Cubic ScVF6 from first principles

This crystal was modelled from TiF3 (Pm-3m) by replacing Ti by V, then replacing 50% of the V by Sc in an ordered pattern.

Structure relaxed by r2SCAN in our DFT code. Also run on that structure: RPA@r2SCAN (VASP). Relaxed separately: PBEsol (our DFT code).

Computing times, on virtual CPUs of a shared AMD EPYC server
Method | k-points | One run
r2SCAN (our DFT code) | 10×10×10 | 69 s on 1 CPU
r2SCAN (VASP) | 10×10×10 | not given
PBEsol (our DFT code) | 10×10×10 | 42 s on 1 CPU
r2SCAN+SOC (VASP) | 10×10×10 | not given
OFR2 (VASP) | 10×10×10 | not given
rSCAN (GPAW) | 10×10×10 | not given
HSE06 (VASP) | 5×5×5 | not given
RPA@r2SCAN (VASP) | n/a | not given
PBEsol+DMFT (w2dynamics) | 12×12×12 | not given
One run is the wall time to compute the 8-atom cell from scratch, at fixed geometry with those k-points, plus any analysis of its bands, orbitals and charges, which differs between methods. The RPA's time for a cell covers about twenty starts of its program, on the primitive cell and several k-meshes, which count as one run. DMFT's k-points and times are for primitive cells, which can have fewer atoms, and one run covers its bands and all the iterations of its loop.

r2SCAN often misses the gap of magnetic compounds like this one. The RPA's numerical error is about 5 meV per atom in a crystal with a clear gap and 15 in one without (40 in a magnetic metal), or at times three times that, so it doesn't resolve smaller differences. Bulk ScVF6 was computed with parallel spins. At its relaxed geometry under PBEsol, the lower of two antiparallel starts ends within 15 meV per magnetic atom, so the true order is left open. A review of the runs doubts the band gap from r2SCAN (our DFT code), r2SCAN+SOC (VASP), rSCAN (GPAW) and HSE06 (VASP), as the run may have ended in a false, metastable or unconverged electronic or spin state.

data_ScVF6
_symmetry_space_group_name_H-M 'Fm-3m'
_symmetry_Int_Tables_number 225
_cell_length_a 7.882
_cell_length_b 7.882
_cell_length_c 7.882
_cell_angle_alpha 90
_cell_angle_beta 90
_cell_angle_gamma 90
loop_
_atom_site_label
_atom_site_fract_x
_atom_site_fract_y
_atom_site_fract_z
F1 0 0 0.2553
Sc1 0 0 0
V1 0 0 0.5

Method | Formation energy (eV/atom) | Spin moment per atom (μB) | Volume per atom (Å³) | Bulk modulus (GPa)
r2SCAN | −3.731 | 0.25 | 15.30 | n/a
PBEsol | −3.392 | 0.25 | 15.16 | 106
RPA@r2SCAN | −3.631 | n/a | n/a | n/a

It has no band gap in r2SCAN, and the states at the Fermi level are mainly V d. The hybrid HISS in our DFT code has no result, as its electronic state failed the program's own checks. The hybrid HSE06 in our DFT code has no result, as its electronic state failed the program's own checks. Dynamical mean-field theory (PBEsol+DMFT in w2dynamics; U = 5.8 eV and J = 0.64 eV on V d; a static U of 12 eV on F p) describes the paramagnet at 600 K. Such results depend on U and J. The paramagnet is an insulator, but the Monte Carlo doesn't settle the size of its gap. It has unscreened d moments of up to 2.0 μB.

At 0 K, r2SCAN finds it unstable, with imaginary vibration at the zone centre (down to 850i cm⁻¹), though PBEsol finds no imaginary vibration at the zone centre.